Relaxed structures: SrBi2O4

Sheets with different numbers of (0001) layers were taken from layered SrBi2O4, stacked as in the bulk. Indices refer to the conventional cell of the ordered crystal (R-3m). Each sheet stands free in vacuum, and its atoms and in-plane lattice relaxed.

SrBi2O4 (R-3m), relaxed in HSE06+D3 (VASP):
{"group": "R-3m", "cell": {"a": 3.956, "c": 30.242}, "sites": [["Bi", "6c", 0, 0, 0.2297], ["O", "6c", 0, 0, 0.1028], ["O", "6c", 0, 0, 0.2958], ["Sr", "3a", 0, 0, 0]]}

SrBi2O4 (R-3m), relaxed in rev-vdW-DF2 (CP2K):
{"group": "R-3m", "cell": {"a": 4.057, "c": 29.635}, "sites": [["Bi", "6c", 0, 0, 0.226], ["O", "6c", 0, 0, 0.1096], ["O", "6c", 0, 0, 0.2958], ["Sr", "3a", 0, 0, 0]]}

A sheet of SrBi2O4 (R-3m), 1 layer, relaxed in HSE06+D3 (VASP):
7
Lattice="3.9523 0 0 -1.9761 3.4228 0 0 0 19.4771" pbc="T T F"
O 0 0 6.632
Bi 1.976 1.141 6.597
O 1.976 1.141 8.597
Sr 0 0 9.739
O 0 2.282 10.88
O 0 0 12.845
Bi 0 2.282 12.881

A sheet of SrBi2O4 (R-3m), 1 layer, relaxed in rVV10 (our DFT code):
7
Lattice="4.0161 0 0 -2.008 3.478 0 0 0 19.4771" pbc="T T F"
O 0 0 6.555
Bi 2.008 1.159 6.569
O 2.008 1.159 8.619
Sr 0 0 9.739
O 0 2.319 10.858
O 0 0 12.922
Bi 0 2.319 12.908

A sheet of SrBi2O4 (R-3m), 1 layer, relaxed in r2SCAN+D3(BJ) (our DFT code):
7
Lattice="3.961 0 0 -1.9805 3.4303 0 0 0 19.4771" pbc="T T F"
Bi 1.98 1.143 6.619
O 0 0 6.683
O 1.98 1.143 8.623
Sr 0 0 9.739
O 0 2.287 10.854
O 0 0 12.794
Bi 0 2.287 12.858

A sheet of SrBi2O4 (R-3m), 1 layer, relaxed in rev-vdW-DF2 (CP2K):
7
Lattice="4.0445 0 0 -2.0222 3.5026 0 0 0 19.4771" pbc="T T F"
O 0 0 6.559
Bi 2.022 1.168 6.567
O 2.022 1.168 8.627
Sr 0 0 9.739
O 0 2.335 10.85
O 0 0 12.918
Bi 0 2.335 12.91

A sheet of SrBi2O4 (R-3m), 2 layers, relaxed in HSE06+D3 (VASP):
14
Lattice="3.9543 0 0 -1.9772 3.4245 0 0 0 29.3284" pbc="T T F"
O 0 0 6.498
Bi 1.977 1.142 6.46
O 1.977 1.142 8.46
Sr 0 0 9.598
O 0 2.283 10.736
O 0 0 12.711
Bi 0 2.283 12.737
Bi 0 0 16.591
O 0 2.283 16.617
O 0 0 18.593
Sr 0 2.283 19.731
O 1.977 1.142 20.869
O 0 2.283 22.83
Bi 1.977 1.142 22.868

A sheet of SrBi2O4 (R-3m), 2 layers, relaxed in rVV10 (our DFT code):
14
Lattice="4.0217 0 0 -2.0108 3.4829 0 0 0 29.3284" pbc="T T F"
O 0 0 6.554
Bi 2.011 1.161 6.566
O 2.011 1.161 8.614
Sr 0 0 9.729
O 0 2.322 10.852
Bi 0 2.322 12.911
O 0 0 12.976
Bi 0 0 16.417
O 0 2.322 16.352
O 0 0 18.476
Sr 0 2.322 19.599
O 2.011 1.161 20.714
Bi 2.011 1.161 22.763
O 0 2.322 22.775

A sheet of SrBi2O4 (R-3m), 2 layers, relaxed in r2SCAN+D3(BJ) (our DFT code):
14
Lattice="3.9637 0 0 -1.9819 3.4327 0 0 0 29.3284" pbc="T T F"
Bi 1.982 1.144 6.62
O 0 0 6.685
O 1.982 1.144 8.623
Sr 0 0 9.737
O 0 2.288 10.85
O 0 0 12.812
Bi 0 2.288 12.858
Bi 0 0 16.471
O 0 2.288 16.516
O 0 0 18.478
Sr 0 2.288 19.592
O 1.982 1.144 20.705
O 0 2.288 22.644
Bi 1.982 1.144 22.708

A sheet of SrBi2O4 (R-3m), 2 layers, relaxed in rev-vdW-DF2 (CP2K):
14
Lattice="4.052 0 0 -2.026 3.5091 0 0 0 29.3284" pbc="T T F"
O 0 0 6.576
Bi 2.026 1.17 6.573
O 2.026 1.17 8.631
Sr 0 0 9.734
O 0 2.339 10.848
Bi 0 2.339 12.915
O 0 0 12.981
O 0 2.339 16.347
Bi 0 0 16.413
O 0 0 18.48
Sr 0 2.339 19.594
O 2.026 1.17 20.697
Bi 2.026 1.17 22.755
O 0 2.339 22.753
